Relaxed structures: Au3In

One point defect at a time was put into Au3In: In vacancy; Au vacancy; Au interstitial. The perfect cell has 32 atoms. Its lattice was held, and the atoms relaxed.

Au3In (Pm-3m), relaxed in r2SCAN:
{"group": "Pm-3m", "cell": {"a": 4.191}, "sites": [["Au", "3c", 0, 0.5, 0.5], ["In", "1a", 0, 0, 0]]}

Au3In (Pm-3m), relaxed in r2SCAN+SOC:
{"group": "Pm-3m", "cell": {"a": 4.178}, "sites": [["Au", "3c", 0, 0.5, 0.5], ["In", "1a", 0, 0, 0]]}

A neutral In vacancy in Au3In (Pm-3m), 32-atom cell, relaxed in r2SCAN:
{"group": "Pm-3m", "cell": {"a": 8.383}, "sites": [["Au", "12i", 0, 0.244, 0.244], ["Au", "12j", 0.2489, 0.2489, 0.5], ["In", "1b", 0.5, 0.5, 0.5], ["In", "3c", 0, 0.5, 0.5], ["In", "3d", 0, 0, 0.5]]}

A neutral In vacancy in Au3In (Pm-3m), 32-atom cell, relaxed in PBEsol:
{"group": "Pm-3m", "cell": {"a": 8.309}, "sites": [["Au", "12i", 0, 0.2443, 0.2443], ["Au", "12j", 0.2489, 0.2489, 0.5], ["In", "1b", 0.5, 0.5, 0.5], ["In", "3c", 0, 0.5, 0.5], ["In", "3d", 0, 0, 0.5]]}

A neutral Au vacancy in Au3In (Pm-3m), 32-atom cell, relaxed in r2SCAN:
{"group": "P4/mmm", "cell": {"a": 8.383, "c": 8.383}, "sites": [["Au", "1b", 0, 0, 0.5], ["Au", "1c", 0.5, 0.5, 0], ["Au", "1d", 0.5, 0.5, 0.5], ["Au", "2e", 0, 0.5, 0.5], ["Au", "2f", 0, 0.5, 0], ["Au", "8s", 0, 0.2457, 0.2469], ["Au", "8t", 0.2494, 0.5, 0.2474], ["In", "4j", 0.2395, 0.2395, 0], ["In", "4k", 0.2505, 0.2505, 0.5]]}

A neutral Au vacancy in Au3In (Pm-3m), 32-atom cell, relaxed in PBEsol:
{"group": "P4/mmm", "cell": {"a": 8.309, "c": 8.309}, "sites": [["Au", "1b", 0, 0, 0.5], ["Au", "1c", 0.5, 0.5, 0], ["Au", "1d", 0.5, 0.5, 0.5], ["Au", "2e", 0, 0.5, 0.5], ["Au", "2f", 0, 0.5, 0], ["Au", "8s", 0, 0.2468, 0.2486], ["Au", "8t", 0.2498, 0.5, 0.2469], ["In", "4j", 0.2388, 0.2388, 0], ["In", "4k", 0.2509, 0.2509, 0.5]]}

A neutral Au interstitial in Au3In (Pm-3m), 32-atom cell, relaxed in r2SCAN:
{"group": "Pm-3m", "cell": {"a": 8.383}, "sites": [["Au", "1a", 0, 0, 0], ["Au", "6e", 0, 0, 0.3121], ["Au", "6f", 0.2602, 0.5, 0.5], ["Au", "12h", 0, 0.2704, 0.5], ["In", "8g", 0.2426, 0.2426, 0.2426]]}

A neutral Au interstitial in Au3In (Pm-3m), 32-atom cell, relaxed in PBEsol:
{"group": "Pm-3m", "cell": {"a": 8.309}, "sites": [["Au", "1a", 0, 0, 0], ["Au", "6e", 0, 0, 0.3117], ["Au", "6f", 0.2598, 0.5, 0.5], ["Au", "12h", 0, 0.27, 0.5], ["In", "8g", 0.2428, 0.2428, 0.2428]]}

A neutral Au interstitial in Au3In (Pm-3m), 32-atom cell, relaxed in r2SCAN+SOC:
{"group": "Pm-3m", "cell": {"a": 8.356}, "sites": [["Au", "1a", 0, 0, 0], ["Au", "6e", 0, 0, 0.3122], ["Au", "6f", 0.2602, 0.5, 0.5], ["Au", "12h", 0, 0.2704, 0.5], ["In", "8g", 0.2425, 0.2425, 0.2425]]}
